Relaxed structures: TiSiC2

A uniaxial stress strained TiSiC2 along [11-20]. Positive strain is tensile. Indices refer to the conventional cell of the ordered crystal (P3m1). The atoms and the rest of the lattice relaxed, so that the only stress is the imposed one.

TiSiC2 (P3m1), -0.8% uniaxial strain along [11-20], relaxed in PBEsol (GPAW):
{"group": "Cm", "cell": {"a": 5.532, "b": 3.161, "c": 15.879, "beta": 90.04}, "sites": [["C", "2a", 0.0019, 0, 0.6404], ["C", "2a", 0.1654, 0.5, 0.2859], ["C", "2a", 0.1659, 0.5, 0.9542], ["C", "2a", 0.3337, 0, 0.7966], ["C", "2a", 0.3338, 0, 0.4633], ["C", "2a", 0.4981, 0.5, 0.1096], ["Si", "2a", 0.1664, 0.5, 0.8339], ["Si", "2a", 0.3345, 0, 0.6758], ["Si", "2a", 0.4987, 0.5, 0.9922], ["Ti", "2a", 0.0019, 0, 0.51], ["Ti", "2a", 0.1662, 0.5, 0.1575], ["Ti", "2a", 0.3335, 0, 0.3344]]}

TiSiC2 (P3m1), -1.6% uniaxial strain along [11-20], relaxed in PBEsol (GPAW):
{"group": "Cm", "cell": {"a": 5.544, "b": 3.136, "c": 15.906, "beta": 90.12}, "sites": [["C", "2a", 0.0035, 0, 0.6405], ["C", "2a", 0.1635, 0.5, 0.2858], ["C", "2a", 0.1656, 0.5, 0.954], ["C", "2a", 0.3338, 0, 0.4632], ["C", "2a", 0.3342, 0, 0.7966], ["C", "2a", 0.497, 0.5, 0.1093], ["Si", "2a", 0.1663, 0.5, 0.8339], ["Si", "2a", 0.3355, 0, 0.676], ["Si", "2a", 0.4978, 0.5, 0.9921], ["Ti", "2a", 0.0033, 0, 0.5103], ["Ti", "2a", 0.1664, 0.5, 0.1576], ["Ti", "2a", 0.3332, 0, 0.3345]]}

TiSiC2 (P3m1), -2.4% uniaxial strain along [11-20], relaxed in PBEsol (GPAW):
{"group": "Cm", "cell": {"a": 5.555, "b": 3.11, "c": 15.934, "beta": 90.24}, "sites": [["C", "2a", 0.0049, 0, 0.6406], ["C", "2a", 0.1612, 0.5, 0.2856], ["C", "2a", 0.1657, 0.5, 0.9538], ["C", "2a", 0.3333, 0, 0.4632], ["C", "2a", 0.3347, 0, 0.7965], ["C", "2a", 0.4966, 0.5, 0.1089], ["Si", "2a", 0.1662, 0.5, 0.8339], ["Si", "2a", 0.3362, 0, 0.6762], ["Si", "2a", 0.4973, 0.5, 0.9919], ["Ti", "2a", 0.0043, 0, 0.5106], ["Ti", "2a", 0.1673, 0.5, 0.1577], ["Ti", "2a", 0.3325, 0, 0.3347]]}

TiSiC2 (P3m1), -2.4% uniaxial strain along [11-20], other dimensions held, relaxed in PBEsol (GPAW):
{"group": "Cm", "cell": {"a": 5.52, "b": 3.11, "c": 15.85, "beta": 90.0}, "sites": [["C", "2a", 0.0056, 0, 0.6406], ["C", "2a", 0.1633, 0.5, 0.2856], ["C", "2a", 0.1643, 0.5, 0.9538], ["C", "2a", 0.3345, 0, 0.7965], ["C", "2a", 0.3363, 0, 0.4632], ["C", "2a", 0.4941, 0.5, 0.109], ["Si", "2a", 0.1659, 0.5, 0.8339], ["Si", "2a", 0.3369, 0, 0.6761], ["Si", "2a", 0.4958, 0.5, 0.9919], ["Ti", "2a", 0.0061, 0, 0.5107], ["Ti", "2a", 0.164, 0.5, 0.1577], ["Ti", "2a", 0.3333, 0, 0.3348]]}
